Crystal record: TlGaSeS (Fmmm)

TlGaSeS was derived from InGaSeTe (Ima2; itself made from InGaSe2 by substitution) by rearranging the Se and Te atoms into a pattern of space group Fmmm, then replacing In by Tl, then replacing Te by S.

How was it computed?
We optimised the atoms and lattice with plane-wave PBEsol in VASP, keeping the symmetry. We then ran the hybrid HSEsol (VASP) on the result. For comparison we relaxed it with the machine-learned potential PET-OMAD-S.

Computing times, on virtual CPUs of a shared server
Method | k-points | One run
PBEsol (VASP) | 5×5×5 | 3.4 min on 1 CPU
HSEsol (VASP) | 3×3×3 | 5.3 min on 8 CPUs
PET-OMAD-S | n/a | under 1 s on 1 CPU
One run is the wall time to compute the 8-atom cell from scratch, at fixed geometry with those k-points, plus any analysis of its bands, orbitals and charges, which differs between methods.

A machine-learned potential finds that this structure, once disturbed, distorts and gains at least 9 meV per atom. Spin-orbit coupling is left out of the properties listed below, though the crystal holds Tl. The formation energy's elemental references include the S8 molecule.

Where are the atoms?
data_TlGaSeS
_symmetry_space_group_name_H-M 'Fmmm'
_symmetry_Int_Tables_number 69
_cell_length_a 6.289
_cell_length_b 10.943
_cell_length_c 11.222
_cell_angle_alpha 90
_cell_angle_beta 90
_cell_angle_gamma 90
loop_
_atom_site_label
_atom_site_fract_x
_atom_site_fract_y
_atom_site_fract_z
Ga1 0.2421 0 0
Se1 0 0.3335 0
S1 0 0 0.1545
Tl1 0.25 0.25 0.25

What does the calculation predict?
Method | Band gap (eV) | Formation energy (eV/atom) | Volume per atom (Å³) | Harmonic-mean electron mass (m_e)
PBEsol | 0.35 | −0.566 | 24.13 | 0.318
HSEsol | 0.89 | n/a | n/a | n/a
PET-OMAD-S | n/a | −0.570 | 24.20 | n/a

In PBEsol the gap is direct; the valence edge is mainly Se p and Tl s; the conduction edge is mainly Tl p. Local-orbital PBE in the program CP2K disagrees on the volume per atom, giving 26.55 Å³.

What is known of its stability?
At 0 K, PBEsol finds a vibration that is very soft or unstable.